Relaxed structures: AgF2

Sheets with different numbers of (100) layers were taken from layered AgF2, stacked as in the bulk. Each sheet stands free in vacuum, and its atoms and in-plane lattice relaxed.

AgF2 (P21/c), relaxed in PBE+D3(BJ) (GPAW):
{"group": "P2_1/c", "cell": {"a": 3.744, "b": 5.18, "c": 5.873, "beta": 126.09}, "sites": [["Ag", "2a", 0, 0, 0], ["F", "4e", 0.2387, 0.7139, 0.309]]}

A sheet of AgF2 (P21/c), 1 layer, relaxed in PBE+D3(BJ) (GPAW):
6
Lattice="3.9504 0 0 0 5.9825 0 0 0 14.4279" pbc="T T F"
F 3.467 1.824 6.295
F 2.458 4.816 6.295
Ag 0 0 7.214
Ag 1.975 2.991 7.214
F 1.492 1.167 8.133
F 0.483 4.158 8.133

A sheet of AgF2 (P21/c), 2 layers, relaxed in PBE+D3(BJ) (GPAW):
12
Lattice="4.3556 0 0 0 5.9824 0 0 0 17.5666" pbc="T T F"
F 3.676 1.681 6.181
F 2.857 4.673 6.181
Ag 2.218 2.888 7.07
Ag 4.315 5.879 7.07
F 1.464 1.101 7.895
F 0.714 4.092 7.895
F 2.892 2.814 9.671
F 3.642 5.805 9.671
Ag 2.137 1.027 10.497
Ag 0.041 4.018 10.497
F 0.679 2.234 11.385
F 1.499 5.225 11.385
